Relaxed structures: TaC

In TaC, every Ta atom was replaced by V or Nb. Each began in the structure of TaC, and the atoms and the lattice relaxed within its symmetry.

VC (Fm-3m), held on the lattice of TaC, spin-polarized, relaxed in PBEsol (Quantum ESPRESSO):
{"group": "Fm-3m", "cell": {"a": 4.439}, "sites": [["C", "4b", 0, 0, 0.5], ["V", "4a", 0, 0, 0]]}
